LaMg5Ga2 (Immm)

LaMg5Ga2 was modelled from BaMg5Ga2 (Immm) by replacing Ba by La.

We optimised the atoms and lattice with plane-wave PBEsol in VASP, keeping the symmetry. For comparison we relaxed it with the machine-learned potential SevenNet-0.

Computing times, on virtual CPUs of a shared Intel Xeon server
Method | k-points | One run
PBEsol (VASP) | 9×9×9 | 64 s on 16 CPUs
r2SCAN (VASP) | 9×9×9 | 7 min on 4 CPUs
rMS-RPBEl (VASP) | 9×9×9 | 6 min on 4 CPUs
SevenNet-0 | n/a | under 1 s on 1 CPU
One run is the wall time to compute the 8-atom cell from scratch, at fixed geometry with those k-points, plus any analysis of its bands, orbitals and charges, which differs between methods.

The density of states is a broadened average over interpolated bands, and can be 20% or more from the value at the Fermi level itself.

Method | Formation energy (eV/atom) | Volume per atom (Å³) | Bulk modulus (GPa) | Density of states at E_F (states/eV per atom)
PBEsol | −0.259 | 22.62 | n/a | 0.41
SevenNet-0 | −0.251 | 23.33 | 40 | n/a

It has no band gap in PBEsol.

At 0 K, SevenNet-0 finds no imaginary vibration in a supercell of 64 atoms.

The crystal is orthorhombic (Immm). Its primitive cell in extended XYZ format, in Å:
8
Lattice="-2.1643 4.0841 5.1169 2.1643 -4.0841 5.1169 2.1643 4.0841 -5.1169" pbc="T T T"
Mg 0 4.084 0
Mg 0 1.492 3.527
Mg 2.164 2.592 1.59
Mg 2.164 2.592 -1.59
Mg 0 1.492 6.707
Ga 2.164 0 2.347
Ga 0 4.084 2.77
La 0 0 0